Monoclinic HfZr3Nb2C3N3 from first principles

This crystal was derived from Hf4Nb2C3N3 (Pm; itself made from HfN by substitution) by replacing 75% of the Hf by Zr in an ordered pattern.

Method
Structure relaxed by PBEsol in the program VASP. Relaxed separately: the machine-learned potential PET-OMat-S.

Computing times, on virtual CPUs of a shared server
Method | k-points | One run
PBEsol (VASP) | 6×10×4 | 3.1 min on 4 CPUs
PET-OMat-S | n/a | under 1 s on 1 CPU
One run is the wall time to compute the 12-atom cell from scratch, at fixed geometry with those k-points, plus any analysis of its bands, orbitals and charges, which differs between methods.

The density of states is a broadened average over interpolated bands, and can be 20% or more from the value at the Fermi level itself. The formation energy's elemental references include diamond-cubic C.

Structure
data_HfZr3Nb2C3N3
_symmetry_space_group_name_H-M 'Pm'
_symmetry_Int_Tables_number 6
_cell_length_a 5.57
_cell_length_b 3.207
_cell_length_c 7.818
_cell_angle_alpha 90
_cell_angle_beta 90.01
_cell_angle_gamma 90
loop_
_atom_site_label
_atom_site_fract_x
_atom_site_fract_y
_atom_site_fract_z
C1 0.3353 0 0.8293
C2 0.8319 0.5 0.8267
C3 0.5 0.5 0.5054
N1 0 0 0.5036
N2 0.1681 0.5 0.1669
N3 0.6653 0 0.1661
Nb1 0.6597 0 0.667
Nb2 0.1742 0.5 0.6677
Zr1 0.0008 0 0.9919
Hf1 0.4997 0.5 0.994
Zr2 0.8309 0.5 0.3414
Zr3 0.3341 0 0.3401

Stability
At 0 K, PET-OMat-S finds no imaginary vibration in a supercell of 24 atoms.

Properties
Property | Method and value
Formation energy (eV/atom) | PBEsol gives −1.367, PET-OMat-S gives −1.260
Volume per atom (Å³) | PBEsol gives 11.64, PET-OMat-S gives 12.01
Bulk modulus (GPa) | PET-OMat-S gives 248
Density of states within 0.4 eV of E_F (states/eV per atom) | PBEsol gives 0.28

It has no band gap in PBEsol, and the states at the Fermi level are mainly Zr d and Nb d.